Crystal record: MnCu3 (Pm-3m)

MnCu3 was derived from PtNi3 (Pm-3m) by replacing Ni by Fe, then replacing Fe by Cu, then replacing Pt by Mn.

We optimised the atoms and lattice with plane-wave PBE in GPAW, keeping the symmetry. For comparison we relaxed it with the machine-learned potential MACE-MPA-0.

Computing times, on virtual CPUs of a shared server
Method | k-points | One run
PBE (GPAW) | 10×10×10 | 1.9 min on 2 CPUs
MACE-MPA-0 | n/a | under 1 s on 1 CPU
One run is the wall time to compute the 4-atom cell from scratch, at fixed geometry with those k-points, plus any analysis of its bands, orbitals and charges, which differs between methods.

The density of states is a broadened average over interpolated bands, and can be 20% or more from the value at the Fermi level itself. The formation energy's elemental references include antiferromagnetic fcc Mn. The Fermi velocity is from interpolated bands, which at times puts it 10 to 20% too low. Bulk MnCu3 was computed with parallel spins. At its relaxed geometry under PBE, the lower of two antiparallel starts ends about 75 meV per magnetic atom lower, so the moment, gap and stability given are not the ground state's.

Cubic, Pm-3m (No. 221), with a = 3.711 Å
Cu 3c (0, 1/2, 1/2)
Mn 1a (0, 0, 0)

At 0 K, PBE finds no imaginary vibration at the zone centre. In PBE it is unstable against its elements.

Property | PBE | MACE-MPA-0
Formation energy (eV/atom) | 0.129 | 0.089
Spin moment per atom (μB) | 1.00 | n/a
Volume per atom (Å³) | 12.78 | 12.70
Bulk modulus (GPa) | 123 | 125
Density of states at E_F (states/eV per atom) | 0.67 | n/a
Shear modulus (GPa) | 47 | 45
Debye temperature from elasticity (K) | 348 | 339
Highest phonon at Γ (cm⁻¹) | 234 | 225
Mean Fermi velocity (10⁵ m/s) | 3.8 | n/a

It has no band gap in PBE, and the states at the Fermi level are mainly Mn d and Cu d. Local-orbital LDA in the program SIESTA disagrees on the volume per atom, giving 11.38 Å³.